Relaxed structures: As4NI

In As4NI, every As atom was replaced by P or Sb. Each began in the structure of As4NI, and the atoms and the lattice relaxed within its symmetry.

Sb4NI (P3m1), held on the lattice of As4NI, relaxed in rev-vdW-DF2 (VASP):
{"group": "P3m1", "cell": {"a": 3.521, "c": 23.841}, "sites": [["I", "1b", "1/3", "2/3", 0.3647], ["I", "1c", "2/3", "1/3", 0.77], ["N", "1a", 0, 0, 0.226], ["N", "1b", "1/3", "2/3", 0.6306], ["Sb", "1a", 0, 0, 0.4703], ["Sb", "1a", 0, 0, 0.6717], ["Sb", "1a", 0, 0, 0.9633], ["Sb", "1b", "1/3", "2/3", 0.1485], ["Sb", "1b", "1/3", "2/3", 0.8742], ["Sb", "1c", "2/3", "1/3", 0.0592], ["Sb", "1c", "2/3", "1/3", 0.267], ["Sb", "1c", "2/3", "1/3", 0.5546]]}
